Relaxed structures: PtCuGa4

Films of PtCuGa4 with (101) faces were cut to different thicknesses. Each has the bulk's composition, and bare surfaces. Indices refer to the conventional cell of the ordered crystal (P4/mmm). On the cubic axes of the simpler crystal in which Cu and Pt aren't told apart, (101) is of the type {111}. The in-plane lattice was held at the bulk's, and all atoms relaxed.

PtCuGa4 (P4/mmm), relaxed in PBEsol:
{"group": "P4/mmm", "cell": {"a": 4.122, "c": 5.828}, "sites": [["Cu", "1d", 0.5, 0.5, 0.5], ["Ga", "4i", 0, 0.5, 0.261], ["Pt", "1a", 0, 0, 0]]}

The (101) surface of PtCuGa4 (P4/mmm), 6.7 Å film, relaxed in r2SCAN:
12
Lattice="7.1614 0 0 0 4.1271 0 0 0 18.1177" pbc="T T F"
Ga 6.663 0 6.544
Cu 0.831 2.064 7.007
Ga 3.397 2.064 7.011
Ga 1.932 0 7.779
Pt 4.528 0 7.874
Ga 5.956 2.064 8.399
Ga 1.137 2.064 9.718
Pt 2.565 0 10.243
Ga 5.16 0 10.339
Ga 3.696 2.064 11.107
Cu 6.262 2.064 11.111
Ga 0.429 0 11.573

The (101) surface of PtCuGa4 (P4/mmm), 6.7 Å film, relaxed in PBEsol:
12
Lattice="7.1378 0 0 0 4.1203 0 0 0 18.1177" pbc="T T F"
Ga 6.6 0 6.546
Cu 0.796 2.06 7
Ga 3.36 2.06 7.032
Ga 1.883 0 7.78
Pt 4.483 0 7.896
Ga 5.918 2.06 8.42
Ga 1.151 2.06 9.697
Pt 2.587 0 10.221
Ga 5.186 0 10.337
Ga 3.709 2.06 11.086
Cu 6.273 2.06 11.118
Ga 0.469 0 11.572

The (101) surface of PtCuGa4 (P4/mmm), 10.1 Å film, relaxed in r2SCAN:
18
Lattice="7.1614 0 0 0 4.1271 0 0 0 21.4835" pbc="T T F"
Ga 7.135 0 6.751
Ga 3.52 2.064 6.759
Cu 1.152 2.064 7.363
Pt 4.736 0 7.488
Ga 2.287 0 8.152
Ga 6.015 2.064 8.214
Ga 1.081 2.064 9.877
Ga 4.779 0 10.003
Pt 2.341 0 10.742
Cu 5.922 2.064 10.742
Ga 7.065 0 11.481
Ga 3.602 2.064 11.607
Ga 2.395 0 13.331
Ga 5.829 2.064 13.27
Pt 7.108 0 13.995
Cu 3.531 2.064 14.12
Ga 4.709 0 14.732
Ga 1.163 2.064 14.725

The (101) surface of PtCuGa4 (P4/mmm), 10.1 Å film, relaxed in PBEsol:
18
Lattice="7.1378 0 0 0 4.1203 0 0 0 21.4835" pbc="T T F"
Ga 7.107 0 6.727
Ga 3.502 2.06 6.726
Cu 1.139 2.06 7.349
Pt 4.712 0 7.463
Ga 2.273 0 8.163
Ga 5.983 2.06 8.231
Ga 1.089 2.06 9.862
Ga 4.764 0 9.98
Pt 2.334 0 10.742
Cu 5.902 2.06 10.742
Ga 7.041 0 11.503
Ga 3.578 2.06 11.622
Ga 2.394 0 13.32
Ga 5.822 2.06 13.253
Pt 7.093 0 14.02
Cu 3.528 2.06 14.135
Ga 4.698 0 14.757
Ga 1.165 2.06 14.757

The (101) surface of PtCuGa4 (P4/mmm), 13.5 Å film, relaxed in r2SCAN:
24
Lattice="7.1614 0 0 0 4.1271 0 0 0 24.8494" pbc="T T F"
Ga 7.11 0 6.668
Ga 3.524 2.064 6.705
Cu 1.127 2.064 7.341
Pt 4.734 0 7.398
Ga 2.282 0 8.105
Ga 5.982 2.064 8.272
Ga 4.765 0 9.933
Ga 1.042 2.064 9.86
Pt 2.311 0 10.685
Cu 5.899 2.064 10.799
Ga 7.066 0 11.588
Ga 3.556 2.064 11.581
Ga 2.368 0 13.262
Ga 5.878 2.064 13.269
Cu 3.535 2.064 14.051
Pt 7.123 0 14.165
Ga 4.669 0 14.916
Ga 1.231 2.064 14.99
Ga 3.452 2.064 16.577
Ga 7.152 0 16.744
Pt 4.7 0 17.452
Cu 1.146 2.064 17.508
Ga 5.91 2.064 18.144
Ga 2.324 0 18.181

The (101) surface of PtCuGa4 (P4/mmm), 13.5 Å film, relaxed in PBEsol:
24
Lattice="7.1378 0 0 0 4.1203 0 0 0 24.8494" pbc="T T F"
Ga 7.107 0 6.655
Ga 3.514 2.06 6.679
Cu 1.136 2.06 7.341
Pt 4.727 0 7.397
Ga 2.287 0 8.143
Ga 5.969 2.06 8.272
Ga 4.759 0 9.93
Ga 1.065 2.06 9.855
Pt 2.321 0 10.713
Cu 5.892 2.06 10.786
Ga 7.047 0 11.571
Ga 3.558 2.06 11.593
Ga 2.356 0 13.278
Ga 5.845 2.06 13.257
Pt 7.082 0 14.136
Cu 3.511 2.06 14.064
Ga 4.644 0 14.919
Ga 1.2 2.06 14.994
Ga 3.434 2.06 16.578
Ga 7.116 0 16.706
Pt 4.676 0 17.452
Cu 1.129 2.06 17.508
Ga 2.296 0 18.195
Ga 5.889 2.06 18.17
